Crystal record: Gd6Pd7Ga8Al8 (Fm-3m)

The starting structure is that of Sc6Pd7Al16 (Fm-3m), with Sc replaced by Gd, and the Al on one of its sites replaced by Ga.

VASP relaxed the atoms and the lattice in PBE+U, with PBE PAW potentials (Al, Ga_d, Pd, Gd), a 520 eV cutoff, Gaussian smearing of 0.1 eV, U = 6 eV on Gd f and 4×4×4 k-points along the computed cell's own vectors. The spins are collinear and spin–orbit coupling is left out, so no moment has an orbital part. An atom's moment is the part within a sphere round it, so the atoms' moments needn't add up to the cell's. In a test, a search of spin orders like the one below ended with antiparallel spins for three in four known antiferromagnets, and with parallel ones for seven in eight ferromagnets.

Computing times, on virtual CPUs of a shared Intel Xeon server
Method | k-points | Work | Runs | Total CPU time
PBE+U (VASP) | 4×4×4 | 1 cell of 29 atoms, relaxed | 5 | 32 h
A total includes any relaxation, mostly from another method's geometry, and further runs for band edges, spin states, other properties or references, whose cells and meshes can differ.

The PBE+U formation energy is against the pure elements, each relaxed by the same method, and has no fitted corrections. In a test on known compounds, such values lay typically 0.05 eV per atom from measured enthalpies, and over 0.18 in one case of ten. It doesn't show whether the crystal is stable against other compounds.

The crystal is cubic, Fm-3m (No. 225), with a = 12.896 Å. These and the sites are of the conventional cell, and the computed one has 29 atoms.

Element | Site | Position | Spin moment in PBE+U (μB)
Al | 32f | 0.1707, 0.1707, 0.1707 | 0.00
Ga | 32f | 0.1215, 0.1215, 0.3785 | 0.02
Pd | 4b | 0, 0, 1/2 | −0.01
Pd | 24d | 0, 1/4, 1/4 | 0.02
Gd | 24e | 0, 0, 0.2043 | 7.01

Property | Method and value
Net spin moment of the 29-atom cell | PBE+U gives 45.65 μB
Formation energy | PBE+U gives −0.679 eV/atom
Volume | PBE+U gives 18.49 Å³ per atom

In PBE+U the state given has parallel spins, and no gap or one of under 0.1 eV. Its spins started with sizes of 7 μB on Gd. The crystal was first relaxed from a start with parallel spins, and two other patterns of signs were then tried at that geometry. The first state is the one given. The nearest other had antiparallel spins that don't cancel, with a net moment of 30.50 μB for this cell, and lay 11 meV per atom of Gd above it. An order that wasn't tried may lie lower. The relaxation kept the symmetry of the atoms and their starting spins. Any distortions of under 0.02 Å were then averaged out.